Relaxed structures: Ta4WRu

In Ta4WRu, a fraction x of the Ta atoms was replaced by V. Every composition used one cell of 12 atoms with 8 of these sites, and the atoms and the lattice relaxed.

Ta4WRu (P4/mmm), relaxed in rMS-RPBEl (VASP):
{"group": "P4/mmm", "cell": {"a": 3.197, "c": 9.788}, "sites": [["Ru", "1d", 0.5, 0.5, 0.5], ["Ta", "2g", 0, 0, 0.3391], ["Ta", "2h", 0.5, 0.5, 0.1633], ["W", "1a", 0, 0, 0]]}

Ta4WRu (P4/mmm), relaxed in r2SCAN+SOC (our DFT code):
{"group": "P4/mmm", "cell": {"a": 3.201, "c": 9.843}, "sites": [["Ru", "1d", 0.5, 0.5, 0.5], ["Ta", "2g", 0, 0, 0.3399], ["Ta", "2h", 0.5, 0.5, 0.163], ["W", "1a", 0, 0, 0]]}

Ta4WRu (P4/mmm), relaxed in HSE06 (our DFT code):
{"group": "P4/mmm", "cell": {"a": 3.192, "c": 9.886}, "sites": [["Ru", "1d", 0.5, 0.5, 0.5], ["Ta", "2g", 0, 0, 0.3402], ["Ta", "2h", 0.5, 0.5, 0.1623], ["W", "1a", 0, 0, 0]]}

Ta5V3W2Ru2 (I4mm), relaxed in PBEsol (our DFT code):
{"group": "I4mm", "cell": {"a": 4.415, "c": 18.947}, "sites": [["Ru", "2a", 0, 0, 0.247], ["Ru", "2a", 0, 0, 0.7467], ["Ta", "2a", 0, 0, 0.0865], ["Ta", "2a", 0, 0, 0.5859], ["Ta", "2a", 0, 0, 0.9179], ["Ta", "4b", 0, 0.5, 0.3299], ["V", "2a", 0, 0, 0.4185], ["V", "4b", 0, 0.5, 0.1693], ["W", "4b", 0, 0.5, 0.4996]]}

Ta5V3W2Ru2 (I4mm), relaxed in r2SCAN+SOC (our DFT code):
{"group": "I4mm", "cell": {"a": 4.433, "c": 19.131}, "sites": [["Ru", "2a", 0, 0, 0.2468], ["Ru", "2a", 0, 0, 0.7467], ["Ta", "2a", 0, 0, 0.086], ["Ta", "2a", 0, 0, 0.5857], ["Ta", "2a", 0, 0, 0.918], ["Ta", "4b", 0, 0.5, 0.3297], ["V", "2a", 0, 0, 0.4187], ["V", "4b", 0, 0.5, 0.1697], ["W", "4b", 0, 0.5, 0.4995]]}

Ta2V2WRu (P4mm), relaxed in r2SCAN (our DFT code):
{"group": "P4mm", "cell": {"a": 3.108, "c": 9.471}, "sites": [["Ru", "1b", 0.5, 0.5, 0.4958], ["Ta", "1a", 0, 0, 0.6656], ["Ta", "1b", 0.5, 0.5, 0.1696], ["V", "1a", 0, 0, 0.3403], ["V", "1b", 0.5, 0.5, 0.8362], ["W", "1a", 0, 0, 0.9926]]}

Ta2V2WRu (P4mm), relaxed in PBEsol (our DFT code):
{"group": "P4mm", "cell": {"a": 3.093, "c": 9.385}, "sites": [["Ru", "1a", 0, 0, 0.4959], ["Ta", "1a", 0, 0, 0.1704], ["Ta", "1b", 0.5, 0.5, 0.6657], ["V", "1a", 0, 0, 0.8357], ["V", "1b", 0.5, 0.5, 0.3393], ["W", "1b", 0.5, 0.5, 0.993]]}

Ta2V2WRu (P4mm), relaxed in rMS-RPBEl (VASP):
{"group": "P4mm", "cell": {"a": 3.108, "c": 9.443}, "sites": [["Ru", "1a", 0, 0, 0.4959], ["Ta", "1a", 0, 0, 0.1698], ["Ta", "1b", 0.5, 0.5, 0.6659], ["V", "1a", 0, 0, 0.8353], ["V", "1b", 0.5, 0.5, 0.3403], ["W", "1b", 0.5, 0.5, 0.9928]]}

Ta2V2WRu (P4mm), relaxed in r2SCAN+SOC (our DFT code):
{"group": "P4mm", "cell": {"a": 3.106, "c": 9.471}, "sites": [["Ru", "1b", 0.5, 0.5, 0.4959], ["Ta", "1a", 0, 0, 0.6656], ["Ta", "1b", 0.5, 0.5, 0.1698], ["V", "1a", 0, 0, 0.3403], ["V", "1b", 0.5, 0.5, 0.836], ["W", "1a", 0, 0, 0.9925]]}

Ta2V2WRu (P4mm), relaxed in HSE06 (our DFT code):
{"group": "P4mm", "cell": {"a": 3.093, "c": 9.493}, "sites": [["Ru", "1b", 0.5, 0.5, 0.4947], ["Ta", "1a", 0, 0, 0.6664], ["Ta", "1b", 0.5, 0.5, 0.1697], ["V", "1a", 0, 0, 0.342], ["V", "1b", 0.5, 0.5, 0.8363], ["W", "1a", 0, 0, 0.9909]]}

TaV3WRu (Imm2), relaxed in PBEsol (our DFT code):
{"group": "Imm2", "cell": {"a": 4.298, "b": 4.301, "c": 18.431}, "sites": [["Ru", "2b", 0, 0.5, 0.2483], ["Ru", "2b", 0, 0.5, 0.749], ["Ta", "2a", 0, 0, 0.832], ["Ta", "2b", 0, 0.5, 0.5857], ["V", "2a", 0, 0, 0.1691], ["V", "2a", 0, 0, 0.3345], ["V", "2a", 0, 0, 0.6678], ["V", "2b", 0, 0.5, 0.0848], ["V", "2b", 0, 0.5, 0.4162], ["V", "2b", 0, 0.5, 0.9166], ["W", "2a", 0, 0, 0.4981], ["W", "2a", 0, 0, 0.9979]]}

TaV3WRu (Imm2), relaxed in r2SCAN+SOC (our DFT code):
{"group": "Imm2", "cell": {"a": 4.317, "b": 4.323, "c": 18.589}, "sites": [["Ru", "2b", 0, 0.5, 0.2484], ["Ru", "2b", 0, 0.5, 0.7489], ["Ta", "2a", 0, 0, 0.8318], ["Ta", "2b", 0, 0.5, 0.5856], ["V", "2a", 0, 0, 0.1695], ["V", "2a", 0, 0, 0.3344], ["V", "2a", 0, 0, 0.6682], ["V", "2b", 0, 0.5, 0.0844], ["V", "2b", 0, 0.5, 0.4165], ["V", "2b", 0, 0.5, 0.9167], ["W", "2a", 0, 0, 0.4981], ["W", "2a", 0, 0, 0.9976]]}

V4WRu (P4/mmm), relaxed in rMS-RPBEl (VASP):
{"group": "P4/mmm", "cell": {"a": 3.006, "c": 9.079}, "sites": [["Ru", "1d", 0.5, 0.5, 0.5], ["V", "2g", 0, 0, 0.3347], ["V", "2h", 0.5, 0.5, 0.1708], ["W", "1a", 0, 0, 0]]}

V4WRu (P4/mmm), relaxed in r2SCAN+SOC (our DFT code):
{"group": "P4/mmm", "cell": {"a": 2.998, "c": 9.078}, "sites": [["Ru", "1d", 0.5, 0.5, 0.5], ["V", "2g", 0, 0, 0.3344], ["V", "2h", 0.5, 0.5, 0.1709], ["W", "1a", 0, 0, 0]]}

V4WRu (P4/mmm), relaxed in HSE06 (our DFT code):
{"group": "P4/mmm", "cell": {"a": 2.981, "c": 9.055}, "sites": [["Ru", "1d", 0.5, 0.5, 0.5], ["V", "2g", 0, 0, 0.3344], ["V", "2h", 0.5, 0.5, 0.1715], ["W", "1a", 0, 0, 0]]}
